Computed properties of Co6FeNi7 (P4/mmm)

Co6FeNi7 was derived from Mn6FeNi7 (P4/mmm; itself made from NiMn by substitution) by replacing Mn by Co.

PBE: plane-wave DFT (VASP), gave the structure
PET-OMat-S: machine-learned potential, relaxed for itself

Computing times, on virtual CPUs of a shared server
Method | k-points | One run
PBE (VASP) | 10×10×2 | 2.4 min on 16 CPUs
PET-OMat-S | n/a | under 1 s on 1 CPU
One run is the wall time to compute the 14-atom cell from scratch, at fixed geometry with those k-points, plus any analysis of its bands, orbitals and charges, which differs between methods.

A machine-learned potential finds that this structure, once disturbed, distorts and gains at least 119 meV per atom. The density of states is a broadened average over interpolated bands, and can be 20% or more from the value at the Fermi level itself. The spins were started parallel, and another order may lie lower.

Property | PBE | PET-OMat-S
Formation energy (eV/atom) | 0.116 | 0.111
Spin moment per atom (μB) | 1.26 | n/a
Volume per atom (Å³) | 11.15 | 11.06
Density of states within 0.4 eV of E_F (states/eV per atom) | 1.47 | n/a

It has no band gap in PBE, and the states at the Fermi level are mainly Co d and Ni d.

At 0 K, PET-OMat-S finds it unstable against strain. In PBE it is unstable against its elements.

data_Co6FeNi7
_symmetry_space_group_name_H-M 'P4/mmm'
_symmetry_Int_Tables_number 123
_cell_length_a 2.964
_cell_length_b 2.964
_cell_length_c 17.773
_cell_angle_alpha 90
_cell_angle_beta 90
_cell_angle_gamma 90
loop_
_atom_site_label
_atom_site_fract_x
_atom_site_fract_y
_atom_site_fract_z
Co1 0 0 0.1448
Co2 0 0 0.2863
Co3 0 0 0.4288
Fe1 0 0 0
Ni1 0.5 0.5 0.0724
Ni2 0.5 0.5 0.2146
Ni3 0.5 0.5 0.3577
Ni4 0.5 0.5 0.5